Computed properties of Ta2W3Cu (C2)

Ta2W3Cu was built from Ti2W3Cu (C2; itself made from Ti by substitution) by replacing Ti by Ta.

r2SCAN: meta-GGA DFT (VASP), gave the structure
PBEsol: plane-wave DFT (GPAW), relaxed for itself
PET-MAD-S 1.6: machine-learned potential, relaxed for itself
LDA: plane-wave DFT (VASP), relaxed for itself

Computing times, on virtual CPUs of a shared server
Method | k-points | One run
r2SCAN (VASP) | 9×9×8 | not given
r2SCAN (GPAW) | 9×9×8 | 5.7 min on 8 CPUs
PBEsol (GPAW) | 9×9×8 | 97 s on 8 CPUs
LDA (VASP) | 9×9×8 | not given
SCAN (VASP) | 9×9×8 | not given
PET-MAD-S 1.6 | n/a | under 1 s on 1 CPU
One run is the wall time to compute the 6-atom cell from scratch, at fixed geometry with those k-points, plus any analysis of its bands, orbitals and charges, which differs between methods.

A machine-learned potential finds that this structure, once disturbed, distorts and gains at least 114 meV per atom. The density of states is a broadened average over interpolated bands, and can be 20% or more from the value at the Fermi level itself.

data_Ta2W3Cu
_symmetry_space_group_name_H-M 'C2'
_symmetry_Int_Tables_number 5
_cell_length_a 5.247
_cell_length_b 8.134
_cell_length_c 5.159
_cell_angle_alpha 90
_cell_angle_beta 117.68
_cell_angle_gamma 90
loop_
_atom_site_label
_atom_site_fract_x
_atom_site_fract_y
_atom_site_fract_z
Ta1 0 0.5022 0.5
Ta2 0 0.328 0
Cu1 0 0.9993 0
W1 0 0.6731 0
W2 0 0.1615 0.5
W3 0 0.8359 0.5

At 0 K, PET-MAD-S 1.6 finds it unstable, with imaginary vibration at the zone centre (down to 43i cm⁻¹). In r2SCAN it is unstable against its elements.

Formation energy (eV/atom): r2SCAN gives 0.308, PBEsol gives 0.297, PET-MAD-S 1.6 gives 0.348, LDA gives 0.302
Volume per atom (Å³): r2SCAN gives 16.25, PBEsol gives 15.96, PET-MAD-S 1.6 gives 16.13, LDA gives 15.63
Density of states at E_F (states/eV per atom): r2SCAN gives 0.77, PBEsol gives 0.84, LDA gives 0.80

It has no band gap in r2SCAN, and the states at the Fermi level are mainly W d and Ta d.